Relaxed structures: ZnWO4

In ZnWO4, one Zn atom in 4 was replaced by Cu or In. All runs used one cell of 24 atoms, in which the atoms and the lattice relaxed.

Cu substituting for Zn in ZnWO4 (P2/c), 1 in 4, spin-polarized, relaxed in PBE (VASP):
24
Lattice="-4.6251 0 -4.8958 4.8401 0 -5.0014 4.7326 -5.8619 -0.0528" pbc="T T T"
Zn 2.539 -4.009 -8.686
W 0.188 -1.058 -8.66
O 1.39 -2.187 -7.904
O 5.928 -5.242 -7.798
O -0.85 -0.617 -7.106
O 3.674 -3.672 -7.011
W 4.862 -4.818 -6.255
Zn 2.501 -1.861 -6.212
O 6.058 -3.698 -5.48
O 1.327 -3.672 -5.413
O 1.144 -0.613 -5.255
O -3.614 -0.617 -5.213
O 3.822 -5.242 -4.686
O 8.539 -5.242 -4.732
O 3.611 -2.187 -4.52
O -1.127 -2.134 -4.527
Zn 2.462 -4.009 -3.738
W 0.081 -1.029 -3.711
O 1.289 -2.134 -2.896
O 5.804 -5.242 -2.842
O -0.983 -0.613 -2.168
O 3.568 -3.698 -2.049
W 4.764 -4.818 -1.273
Cu 2.393 -1.932 -1.264
